Relaxed structures: Pd6AlBBi

A uniaxial stress strained Pd6AlBBi along [0001]. Positive strain is tensile. The atoms and the rest of the lattice relaxed, so that the only stress is the imposed one.

Pd6AlBBi (P-6), -1.2% uniaxial strain along [0001], relaxed in r2SCAN (VASP):
{"group": "P-6", "cell": {"a": 7.098, "c": 3.094}, "sites": [["Al", "1e", "2/3", "1/3", 0], ["B", "1b", 0, 0, 0.5], ["Bi", "1c", "1/3", "2/3", 0], ["Pd", "3j", 0.0015, 0.2273, 0], ["Pd", "3k", 0.4171, 0.3792, 0.5]]}

Pd6AlBBi (P-6), -1.2% uniaxial strain along [0001], relaxed in PBEsol (VASP):
{"group": "P-6", "cell": {"a": 7.038, "c": 3.07}, "sites": [["Al", "1e", "2/3", "1/3", 0], ["B", "1b", 0, 0, 0.5], ["Bi", "1c", "1/3", "2/3", 0], ["Pd", "3j", 0.002, 0.229, 0], ["Pd", "3k", 0.4118, 0.3771, 0.5]]}

Pd6AlBBi (P-6), -2.4% uniaxial strain along [0001], relaxed in r2SCAN (VASP):
{"group": "P-6", "cell": {"a": 7.132, "c": 3.057}, "sites": [["Al", "1e", "2/3", "1/3", 0], ["B", "1b", 0, 0, 0.5], ["Bi", "1c", "1/3", "2/3", 0], ["Pd", "3j", 0.0017, 0.227, 0], ["Pd", "3k", 0.4172, 0.3795, 0.5]]}

Pd6AlBBi (P-6), -2.4% uniaxial strain along [0001], relaxed in PBEsol (VASP):
{"group": "P-6", "cell": {"a": 7.072, "c": 3.033}, "sites": [["Al", "1e", "2/3", "1/3", 0], ["B", "1b", 0, 0, 0.5], ["Bi", "1c", "1/3", "2/3", 0], ["Pd", "3j", 0.0023, 0.2289, 0], ["Pd", "3k", 0.4119, 0.3774, 0.5]]}

Pd6AlBBi (P-6), -3.6% uniaxial strain along [0001], relaxed in r2SCAN (VASP):
{"group": "P-6", "cell": {"a": 7.167, "c": 3.019}, "sites": [["Al", "1e", "2/3", "1/3", 0], ["B", "1b", 0, 0, 0.5], ["Bi", "1c", "1/3", "2/3", 0], ["Pd", "3j", 0.002, 0.2268, 0], ["Pd", "3k", 0.4172, 0.3798, 0.5]]}

Pd6AlBBi (P-6), -3.6% uniaxial strain along [0001], relaxed in PBEsol (VASP):
{"group": "P-6", "cell": {"a": 7.107, "c": 2.995}, "sites": [["Al", "1e", "2/3", "1/3", 0], ["B", "1b", 0, 0, 0.5], ["Bi", "1c", "1/3", "2/3", 0], ["Pd", "3j", 0.0025, 0.2288, 0], ["Pd", "3k", 0.4119, 0.3776, 0.5]]}

Pd6AlBBi (P-6), -3.6% uniaxial strain along [0001], other dimensions held, relaxed in r2SCAN (VASP):
{"group": "P-6", "cell": {"a": 7.062, "c": 3.019}, "sites": [["Al", "1e", "2/3", "1/3", 0], ["B", "1b", 0, 0, 0.5], ["Bi", "1c", "1/3", "2/3", 0], ["Pd", "3j", 0.0021, 0.2292, 0], ["Pd", "3k", 0.4158, 0.3796, 0.5]]}

Pd6AlBBi (P-6), -3.6% uniaxial strain along [0001], other dimensions held, relaxed in PBEsol (VASP):
{"group": "P-6", "cell": {"a": 7.004, "c": 2.995}, "sites": [["Al", "1e", "2/3", "1/3", 0], ["B", "1b", 0, 0, 0.5], ["Bi", "1c", "1/3", "2/3", 0], ["Pd", "3j", 0.0023, 0.2309, 0], ["Pd", "3k", 0.4112, 0.3778, 0.5]]}
